Crystal record: VHfZrNbO8 (I-4)

VHfZrNbO8 was modelled from AlHf2NbO8 (I-4; itself made from ZrGeO4 by substitution) by replacing Al by V, then replacing 50% of the Hf by Zr in an ordered pattern.

Structure relaxed by r2SCAN in our DFT code. Also run on that structure: the hybrid PBE0+D3(BJ)-ATM (our DFT code). Relaxed separately: PBEsol (our DFT code).

Computing times, on virtual CPUs of a shared Intel Xeon (Granite Rapids) server
Method | k-points | One run
r2SCAN (our DFT code) | 5×5×5 | 89 s on 4 CPUs
r2SCAN (VASP) | 5×5×5 | not given
PBEsol (our DFT code) | 5×5×5 | 1.7 min on 2 CPUs
LAK (VASP) | 5×5×5 | not given
PBE0+D3(BJ)-ATM (our DFT code) | 3×3×3 | 3 min on 2 CPUs
One run is the wall time to compute the 12-atom cell from scratch, at fixed geometry with those k-points, plus any analysis of its bands, orbitals and charges, which differs between methods.

A machine-learned potential finds that this structure, once disturbed, distorts and gains at least 15 meV per atom. Bulk VHfZrNbO8 was computed with parallel spins. At its relaxed geometry under PBEsol, the lower of two antiparallel starts ends within 15 meV per magnetic atom, so the true order is left open.

Property | r2SCAN | PBE0+D3(BJ)-ATM | PBEsol
Band gap (eV) | 0.82 | 3.33 | 0.00
Formation energy (eV/atom) | −3.245 | n/a | −2.981
Spin moment per atom (μB) | 0.17 | 0.17 | 0.17
Volume per atom (Å³) | 10.79 | n/a | 10.64
Harmonic-mean electron mass (m_e) | 1.420 | n/a | n/a

In r2SCAN the valence edge is mainly V d; the conduction edge is mainly Nb d.

At 0 K, the machine-learned potential MACE-MPA-0 finds it unstable, with imaginary vibration at the zone centre (down to 132i cm⁻¹).

data_VHfZrNbO8
_symmetry_space_group_name_H-M 'I-4'
_symmetry_Int_Tables_number 82
_cell_length_a 4.998
_cell_length_b 4.998
_cell_length_c 10.37
_cell_angle_alpha 90
_cell_angle_beta 90
_cell_angle_gamma 90
loop_
_atom_site_label
_atom_site_fract_x
_atom_site_fract_y
_atom_site_fract_z
O1 0.2013 0.2436 0.3422
O2 0.2639 0.2076 0.0946
V1 0 0 0
Nb1 0 0.5 0.25
Zr1 0.5 0 0.25
Hf1 0 0 0.5